Crystal record: La3ScS6 (P3m1)

This crystal was modelled from La3YO6 (P3m1; itself made from La2O3 by substitution) by replacing O by S, then replacing Y by Sc.

r2SCAN: meta-GGA DFT (our DFT code), gave the structure
HSE06: hybrid DFT (VASP), relaxed for itself

Computing times, on virtual CPUs of a shared Intel Xeon server
Method | k-points | One run
r2SCAN (our DFT code) | 6×6×2 | 79 s on 1 CPU
r2SCAN+SOC (our DFT code) | 6×6×2 | 3 min on 1 CPU
SCAN0 (VASP) | 4×4×1 | not given
HSE06 (VASP) | 4×4×1 | not given
One run is the wall time to compute the 10-atom cell from scratch, at fixed geometry with those k-points, plus any analysis of its bands, orbitals and charges, which differs between methods. Semilocal runs correct the energies, forces and stresses of SCAN0 (VASP) and HSE06 (VASP) for a coarse k-mesh, and a single run's time leaves them out.

A machine-learned potential finds that this structure, once disturbed, distorts and gains at least 28 meV per atom. The formation energy's elemental references include the S8 molecule. The HSE06 k-mesh is coarse, which can put its gap about 0.05 eV off.

{"space_group": "P3m1 (No. 156)", "abc_angstrom": [4.545, 4.545, 14.064], "angles": [90, 90, 120], "sites": [["S", "1b", 0.3333, 0.6667, 0.1959], ["S", "1a", 0, 0, 0.3437], ["S", "1c", 0.6667, 0.3333, 0.0101], ["S", "1b", 0.3333, 0.6667, 0.6691], ["S", "1a", 0, 0, 0.8184], ["S", "1c", 0.6667, 0.3333, 0.4843], ["Sc", "1b", 0.3333, 0.6667, 0.374], ["La", "1a", 0, 0, 0.1297], ["La", "1b", 0.3333, 0.6667, 0.8759], ["La", "1a", 0, 0, 0.599]]}

At 0 K, r2SCAN finds no imaginary vibration at the zone centre.

Band gap (eV): r2SCAN gives 2.10, HSE06 gives 2.81
Formation energy (eV/atom): r2SCAN gives −2.323, HSE06 gives −2.215
Volume per atom (Å³): r2SCAN gives 25.16, HSE06 gives 24.90
Mean static permittivity: r2SCAN gives 23.3

In r2SCAN the valence edge is mainly S p; the conduction edge is mainly Sc d. SCAN0 typically makes a semiconductor's gap 0.7 eV too wide. The hybrid SCAN0 in the program VASP disagrees on the band gap, giving 3.72 eV.